Relaxed structures: GeTe

In GeTe, one Ge atom in 27 was replaced by In, Sn or Pb. All runs used one cell of 54 atoms, in which the atoms and the lattice relaxed.

GeTe (R3m), relaxed in HSE12 (VASP) (doubtful: the k-mesh, or the interpolation on it, may be too coarse):
{"group": "R3m", "cell": {"a": 4.164, "c": 10.95}, "sites": [["Ge", "3a", 0, 0, 0.0001], ["Te", "3a", 0, 0, 0.5365]]}

In substituting for Ge in GeTe (R3m), 1 in 27, relaxed in r2SCAN (our DFT code) (doubtful: the k-mesh, or the interpolation on it, may be too coarse):
{"group": "R3m", "cell": {"a": 12.557, "c": 33.674}, "sites": [["Ge", "3a", 0, 0, 0.3341], ["Ge", "3a", 0, 0, 0.6675], ["Ge", "9b", 0.1109, 0.2218, 0.445], ["Ge", "9b", 0.111, 0.222, 0.7784], ["Ge", "9b", 0.111, 0.5555, 0.7783], ["Ge", "9b", 0.2203, 0.1102, 0.222], ["Ge", "9b", 0.2219, 0.1109, 0.556], ["Ge", "9b", 0.2221, 0.4442, 0.5551], ["Ge", "18c", 0.0018, 0.3351, 0.3346], ["In", "3a", 0, 0, 0.9958], ["Te", "3a", 0, 0, 0.1545], ["Te", "3a", 0, 0, 0.4874], ["Te", "3a", 0, 0, 0.822], ["Te", "9b", 0.1109, 0.2217, 0.2645], ["Te", "9b", 0.1109, 0.2219, 0.9309], ["Te", "9b", 0.1111, 0.2221, 0.5982], ["Te", "9b", 0.2179, 0.4359, 0.711], ["Te", "9b", 0.2221, 0.111, 0.7103], ["Te", "9b", 0.2221, 0.1111, 0.3764], ["Te", "18c", 0.0005, 0.3334, 0.1539]]}

In substituting for Ge in GeTe (R3m), 1 in 27, relaxed in PBEsol (our DFT code) (doubtful: the k-mesh, or the interpolation on it, may be too coarse):
{"group": "R3m", "cell": {"a": 12.488, "c": 32.059}, "sites": [["Ge", "3a", 0, 0, 0.3344], ["Ge", "3a", 0, 0, 0.6677], ["Ge", "9b", 0.11, 0.2201, 0.7793], ["Ge", "9b", 0.1109, 0.5554, 0.7797], ["Ge", "9b", 0.1109, 0.2218, 0.4454], ["Ge", "9b", 0.2218, 0.1109, 0.5564], ["Ge", "9b", 0.2218, 0.1109, 0.223], ["Ge", "9b", 0.222, 0.444, 0.5566], ["Ge", "18c", 0.0005, 0.3324, 0.3338], ["In", "3a", 0, 0, 0.0039], ["Te", "3a", 0, 0, 0.1764], ["Te", "3a", 0, 0, 0.511], ["Te", "3a", 0, 0, 0.8447], ["Te", "9b", 0.1018, 0.5509, 0.6205], ["Te", "9b", 0.111, 0.222, 0.2886], ["Te", "9b", 0.111, 0.222, 0.6224], ["Te", "9b", 0.2214, 0.4428, 0.7344], ["Te", "9b", 0.2221, 0.111, 0.4003], ["Te", "9b", 0.2222, 0.1111, 0.7338], ["Te", "18c", 0.0001, 0.333, 0.5112]]}

In substituting for Ge in GeTe (R3m), 1 in 27, relaxed in HSE06 (VASP) (doubtful: the k-mesh, or the interpolation on it, may be too coarse):
{"group": "R3m", "cell": {"a": 12.525, "c": 33.033}, "sites": [["Ge", "3a", 0, 0, 0.3335], ["Ge", "3a", 0, 0, 0.6668], ["Ge", "9b", 0.1109, 0.5554, 0.7778], ["Ge", "9b", 0.1109, 0.2218, 0.4445], ["Ge", "9b", 0.111, 0.222, 0.7779], ["Ge", "9b", 0.2202, 0.1101, 0.2215], ["Ge", "9b", 0.222, 0.111, 0.5555], ["Ge", "9b", 0.2221, 0.4443, 0.5546], ["Ge", "18c", 0.0017, 0.3348, 0.334], ["In", "3a", 0, 0, 0.9962], ["Te", "3a", 0, 0, 0.1548], ["Te", "3a", 0, 0, 0.4879], ["Te", "3a", 0, 0, 0.8225], ["Te", "9b", 0.1107, 0.5553, 0.598], ["Te", "9b", 0.1109, 0.2218, 0.2651], ["Te", "9b", 0.1111, 0.2221, 0.5987], ["Te", "9b", 0.2177, 0.4354, 0.7116], ["Te", "9b", 0.222, 0.111, 0.7106], ["Te", "9b", 0.2221, 0.111, 0.3768], ["Te", "18c", 0.0004, 0.3334, 0.1544]]}

Sn substituting for Ge in GeTe (R3m), 1 in 27, relaxed in r2SCAN (our DFT code) (doubtful: the k-mesh, or the interpolation on it, may be too coarse):
{"group": "R3m", "cell": {"a": 12.592, "c": 33.648}, "sites": [["Ge", "3a", 0, 0, 0.3341], ["Ge", "3a", 0, 0, 0.6675], ["Ge", "9b", 0.1102, 0.5551, 0.7783], ["Ge", "9b", 0.1108, 0.2217, 0.445], ["Ge", "9b", 0.1109, 0.2217, 0.7789], ["Ge", "9b", 0.2195, 0.1098, 0.2218], ["Ge", "9b", 0.2218, 0.4437, 0.5554], ["Ge", "9b", 0.2221, 0.111, 0.5562], ["Ge", "18c", 0.0021, 0.3345, 0.3344], ["Sn", "3a", 0, 0, 0.9974], ["Te", "3a", 0, 0, 0.1535], ["Te", "3a", 0, 0, 0.4873], ["Te", "3a", 0, 0, 0.8217], ["Te", "9b", 0.1084, 0.5542, 0.597], ["Te", "9b", 0.1108, 0.2216, 0.2646], ["Te", "9b", 0.1111, 0.2222, 0.5984], ["Te", "9b", 0.2178, 0.4355, 0.711], ["Te", "9b", 0.2217, 0.1109, 0.71], ["Te", "9b", 0.2222, 0.4444, 0.043], ["Te", "18c", 0.0006, 0.3337, 0.154]]}

Sn substituting for Ge in GeTe (R3m), 1 in 27, relaxed in PBEsol (our DFT code) (doubtful: the k-mesh, or the interpolation on it, may be too coarse):
{"group": "R3m", "cell": {"a": 12.523, "c": 32.003}, "sites": [["Ge", "3a", 0, 0, 0.3341], ["Ge", "3a", 0, 0, 0.6676], ["Ge", "9b", 0.1094, 0.2188, 0.7797], ["Ge", "9b", 0.1104, 0.5552, 0.7791], ["Ge", "9b", 0.1111, 0.2221, 0.4453], ["Ge", "9b", 0.2211, 0.1106, 0.2224], ["Ge", "9b", 0.2215, 0.443, 0.5567], ["Ge", "9b", 0.2217, 0.1109, 0.5565], ["Ge", "18c", 0.0009, 0.3351, 0.0007], ["Sn", "3a", 0, 0, 0.003], ["Te", "3a", 0, 0, 0.1765], ["Te", "3a", 0, 0, 0.5112], ["Te", "3a", 0, 0, 0.8456], ["Te", "9b", 0.1016, 0.5508, 0.6206], ["Te", "9b", 0.1109, 0.2218, 0.2886], ["Te", "9b", 0.1111, 0.5555, 0.2891], ["Te", "9b", 0.22, 0.4401, 0.7349], ["Te", "9b", 0.2217, 0.1108, 0.7338], ["Te", "9b", 0.222, 0.111, 0.4001], ["Te", "18c", 0, 0.3328, 0.5112]]}

Sn substituting for Ge in GeTe (R3m), 1 in 27, relaxed in HSE12 (VASP) (doubtful: the k-mesh, or the interpolation on it, may be too coarse):
{"group": "R3m", "cell": {"a": 12.523, "c": 32.931}, "sites": [["Ge", "3a", 0, 0, 0.3335], ["Ge", "3a", 0, 0, 0.6669], ["Ge", "9b", 0.1102, 0.5551, 0.7777], ["Ge", "9b", 0.1108, 0.2215, 0.7785], ["Ge", "9b", 0.1109, 0.2218, 0.4445], ["Ge", "9b", 0.2194, 0.1097, 0.2213], ["Ge", "9b", 0.2219, 0.4439, 0.555], ["Ge", "9b", 0.2221, 0.1111, 0.5557], ["Ge", "18c", 0.002, 0.3345, 0.3338], ["Sn", "3a", 0, 0, 0.9975], ["Te", "3a", 0, 0, 0.1538], ["Te", "3a", 0, 0, 0.4878], ["Te", "3a", 0, 0, 0.8224], ["Te", "9b", 0.1079, 0.554, 0.5974], ["Te", "9b", 0.1108, 0.2216, 0.2651], ["Te", "9b", 0.111, 0.5555, 0.2656], ["Te", "9b", 0.2176, 0.4352, 0.7117], ["Te", "9b", 0.2217, 0.1109, 0.7105], ["Te", "9b", 0.2222, 0.4444, 0.0434], ["Te", "18c", 0.0006, 0.3336, 0.1545]]}

Sn substituting for Ge in GeTe (R3m), 1 in 27, relaxed in HSE06 (VASP) (doubtful: the k-mesh, or the interpolation on it, may be too coarse):
{"group": "R3m", "cell": {"a": 12.561, "c": 33.005}, "sites": [["Ge", "3a", 0, 0, 0.3336], ["Ge", "3a", 0, 0, 0.6669], ["Ge", "9b", 0.1101, 0.5551, 0.7777], ["Ge", "9b", 0.1108, 0.2216, 0.7785], ["Ge", "9b", 0.1109, 0.2218, 0.4445], ["Ge", "9b", 0.2194, 0.1097, 0.2213], ["Ge", "9b", 0.2219, 0.4439, 0.555], ["Ge", "9b", 0.2221, 0.1111, 0.5557], ["Ge", "18c", 0.002, 0.3345, 0.3338], ["Sn", "3a", 0, 0, 0.9975], ["Te", "3a", 0, 0, 0.1538], ["Te", "3a", 0, 0, 0.4878], ["Te", "3a", 0, 0, 0.8223], ["Te", "9b", 0.1079, 0.554, 0.5974], ["Te", "9b", 0.1108, 0.2216, 0.2651], ["Te", "9b", 0.1111, 0.5555, 0.2656], ["Te", "9b", 0.2176, 0.4351, 0.7117], ["Te", "9b", 0.2217, 0.1109, 0.7105], ["Te", "9b", 0.2222, 0.4444, 0.0434], ["Te", "18c", 0.0006, 0.3337, 0.1545]]}

Pb substituting for Ge in GeTe (R3m), 1 in 27, relaxed in r2SCAN (our DFT code) (doubtful: the k-mesh, or the interpolation on it, may be too coarse):
{"group": "R3m", "cell": {"a": 12.603, "c": 33.759}, "sites": [["Ge", "3a", 0, 0, 0.3345], ["Ge", "3a", 0, 0, 0.6675], ["Ge", "9b", 0.1099, 0.5549, 0.7783], ["Ge", "9b", 0.1107, 0.2213, 0.445], ["Ge", "9b", 0.1108, 0.2216, 0.7793], ["Ge", "9b", 0.2177, 0.1088, 0.2214], ["Ge", "9b", 0.2216, 0.4432, 0.5545], ["Ge", "9b", 0.222, 0.111, 0.5563], ["Ge", "18c", 0.0029, 0.3355, 0.3349], ["Pb", "3a", 0, 0, 0.9969], ["Te", "3a", 0, 0, 0.1533], ["Te", "3a", 0, 0, 0.4873], ["Te", "3a", 0, 0, 0.8223], ["Te", "9b", 0.1078, 0.5539, 0.5955], ["Te", "9b", 0.1107, 0.2215, 0.2645], ["Te", "9b", 0.1109, 0.5554, 0.2649], ["Te", "9b", 0.2154, 0.4309, 0.7121], ["Te", "9b", 0.2214, 0.1107, 0.7102], ["Te", "9b", 0.2221, 0.4442, 0.0431], ["Te", "18c", 0.0009, 0.3339, 0.1539]]}

Pb substituting for Ge in GeTe (R3m), 1 in 27, relaxed in PBEsol (our DFT code) (doubtful: the k-mesh, or the interpolation on it, may be too coarse):
{"group": "R3m", "cell": {"a": 12.536, "c": 32.046}, "sites": [["Ge", "3a", 0, 0, 0.3325], ["Ge", "3a", 0, 0, 0.6659], ["Ge", "9b", 0.109, 0.5545, 0.7766], ["Ge", "9b", 0.1103, 0.2205, 0.778], ["Ge", "9b", 0.1107, 0.2214, 0.4435], ["Ge", "9b", 0.2169, 0.1085, 0.2199], ["Ge", "9b", 0.2217, 0.4435, 0.5538], ["Ge", "9b", 0.222, 0.111, 0.5548], ["Ge", "18c", 0.0025, 0.3349, 0.3329], ["Pb", "3a", 0, 0, 0.9968], ["Te", "3a", 0, 0, 0.154], ["Te", "3a", 0, 0, 0.4888], ["Te", "3a", 0, 0, 0.8242], ["Te", "9b", 0.1048, 0.5524, 0.5974], ["Te", "9b", 0.1108, 0.2216, 0.2661], ["Te", "9b", 0.111, 0.2221, 0.5999], ["Te", "9b", 0.2151, 0.4302, 0.7137], ["Te", "9b", 0.2215, 0.1108, 0.7115], ["Te", "9b", 0.2221, 0.4443, 0.0442], ["Te", "18c", 0, 0.3324, 0.4888]]}

Pb substituting for Ge in GeTe (R3m), 1 in 27, relaxed in HSE12 (VASP) (doubtful: the k-mesh, or the interpolation on it, may be too coarse):
{"group": "R3m", "cell": {"a": 12.534, "c": 33.01}, "sites": [["Ge", "3a", 0, 0, 0.3331], ["Ge", "3a", 0, 0, 0.6663], ["Ge", "9b", 0.1088, 0.2175, 0.7791], ["Ge", "9b", 0.1101, 0.5551, 0.779], ["Ge", "9b", 0.111, 0.222, 0.4442], ["Ge", "9b", 0.2212, 0.1106, 0.2211], ["Ge", "9b", 0.2215, 0.1107, 0.5555], ["Ge", "9b", 0.2215, 0.443, 0.5556], ["Ge", "18c", 0.0007, 0.3313, 0.3325], ["Pb", "3a", 0, 0, 0.003], ["Te", "3a", 0, 0, 0.177], ["Te", "3a", 0, 0, 0.5122], ["Te", "3a", 0, 0, 0.8464], ["Te", "9b", 0.0972, 0.5486, 0.6206], ["Te", "9b", 0.1107, 0.2214, 0.2894], ["Te", "9b", 0.1109, 0.5555, 0.2899], ["Te", "9b", 0.2201, 0.4402, 0.7371], ["Te", "9b", 0.2214, 0.1107, 0.735], ["Te", "9b", 0.2221, 0.4443, 0.0678], ["Te", "18c", 0.0003, 0.3328, 0.5122]]}

Pb substituting for Ge in GeTe (R3m), 1 in 27, relaxed in HSE06 (VASP) (doubtful: the k-mesh, or the interpolation on it, may be too coarse):
{"group": "R3m", "cell": {"a": 12.573, "c": 33.078}, "sites": [["Ge", "3a", 0, 0, 0.3331], ["Ge", "3a", 0, 0, 0.6663], ["Ge", "9b", 0.1088, 0.2175, 0.7791], ["Ge", "9b", 0.1101, 0.5551, 0.779], ["Ge", "9b", 0.111, 0.2221, 0.4442], ["Ge", "9b", 0.2212, 0.1106, 0.2211], ["Ge", "9b", 0.2215, 0.1107, 0.5555], ["Ge", "9b", 0.2215, 0.443, 0.5556], ["Ge", "18c", 0.0008, 0.3313, 0.3325], ["Pb", "3a", 0, 0, 0.0029], ["Te", "3a", 0, 0, 0.1771], ["Te", "3a", 0, 0, 0.5122], ["Te", "3a", 0, 0, 0.8464], ["Te", "9b", 0.0972, 0.5486, 0.6207], ["Te", "9b", 0.1107, 0.2214, 0.2894], ["Te", "9b", 0.1109, 0.5555, 0.2899], ["Te", "9b", 0.2201, 0.4402, 0.7371], ["Te", "9b", 0.2215, 0.1107, 0.7349], ["Te", "9b", 0.2221, 0.4443, 0.0678], ["Te", "18c", 0.0003, 0.3328, 0.5122]]}
